Computed properties of SbGa4AlN6 (P3m1)

This crystal was modelled from InGa4AlN6 (P3m1; itself made from GaN by substitution) by replacing In by Sb.

We optimised the atoms and lattice with plane-wave PBE in VASP, keeping the symmetry. For comparison we relaxed it with the machine-learned potential PET-OMAD-S.

Computing times, on virtual CPUs of a shared server
Method | k-points | One run
PBE (VASP) | 12×12×2 | 3.9 min on 1 CPU
r2SCAN+rVV10 (VASP) | 12×12×2 | 17 min on 2 CPUs
PET-OMAD-S | n/a | under 1 s on 1 CPU
One run is the wall time to compute the 12-atom cell from scratch, at fixed geometry with those k-points, plus any analysis of its bands, orbitals and charges, which differs between methods.

A machine-learned potential finds that this structure, once disturbed, distorts and gains at least 19 meV per atom. The density of states is a broadened average over interpolated bands, and can be 20% or more from the value at the Fermi level itself. The orbitals' densities at the program's own Fermi level add up to more than the PBE density of states. Two such values in three are over 10% too low, and some by half.

{"space_group": "P3m1 (No. 156)", "abc_angstrom": [3.225, 3.225, 16.678], "angles": [90, 90, 120], "sites": [["N", "1b", 0.3333, 0.6667, 0.2725], ["N", "1a", 0, 0, 0.1151], ["N", "1b", 0.3333, 0.6667, 0.6562], ["N", "1a", 0, 0, 0.4287], ["N", "1b", 0.3333, 0.6667, 0.9678], ["N", "1a", 0, 0, 0.8111], ["Al", "1a", 0, 0, 0.9993], ["Ga", "1b", 0.3333, 0.6667, 0.1521], ["Ga", "1a", 0, 0, 0.3087], ["Ga", "1a", 0, 0, 0.6901], ["Ga", "1b", 0.3333, 0.6667, 0.847], ["Sb", "1b", 0.3333, 0.6667, 0.5013]]}

Method | Formation energy (eV/atom) | Volume per atom (Å³) | Density of states within 0.4 eV of E_F (states/eV per atom)
PBE | −0.338 | 12.52 | 0.22
PET-OMAD-S | −0.483 | 12.14 | n/a

It has no band gap in PBE, and the states at the Fermi level are mainly N p.

At 0 K, PET-OMAD-S finds a vibration that is very soft or unstable.